FeCoPt6Ni4 (I4/mmm)

FeCoPt6Ni4 was derived from CoPt3Ni2 (P4/mmm; itself made from NiPt by substitution) by replacing 50% of the Co by Fe in an ordered pattern.

Structure relaxed by PBEsol in the program VASP. Also run on that structure: r2SCAN (VASP). Relaxed separately: the machine-learned potential MACE-MPA-0.

Computing times, on virtual CPUs of a shared server
Method | k-points | One run
PBEsol (VASP) | 8×8×8 | 4.7 min on 8 CPUs
r2SCAN (VASP) | 8×8×8 | 12 min on 16 CPUs
MACE-MPA-0 | n/a | under 1 s on 1 CPU
One run is the wall time to compute the 12-atom cell from scratch, at fixed geometry with those k-points, plus any analysis of its bands, orbitals and charges, which differs between methods.

The density of states is a broadened average over interpolated bands, and can be 20% or more from the value at the Fermi level itself. Bulk FeCoPt6Ni4 was computed with parallel spins. At its relaxed geometry under PBEsol, one antiparallel start ends about 55 meV per magnetic atom higher, and no other order was tried.

Tetragonal, I4/mmm (No. 139), with a = 3.781 Å, c = 21.721 Å
Fe 2b (0, 0, 1/2)
Co 2a (0, 0, 0)
Ni 4e (0, 0, 0.3321), 4e (0, 0, 0.1677)
Pt 4d (0, 1/2, 1/4), 8g (0, 1/2, 0.0837)

At 0 K, MACE-MPA-0 finds no imaginary vibration in a supercell of 48 atoms. Its PBEsol energy of mixing from CoPt3Ni2 and FePt3Ni2 in the P4/mmm structure is −8 meV/atom.

Formation energy (eV/atom): PBEsol gives −0.121, MACE-MPA-0 gives −0.128
Spin moment per atom (μB): PBEsol gives 0.78, r2SCAN gives 0.90
Volume per atom (Å³): PBEsol gives 12.94, MACE-MPA-0 gives 13.57
Bulk modulus (GPa): MACE-MPA-0 gives 214
Density of states within 0.4 eV of E_F (states/eV per atom): PBEsol gives 1.26, r2SCAN gives 0.90

It has no band gap in PBEsol, and the states at the Fermi level are mainly Ni d and Pt d.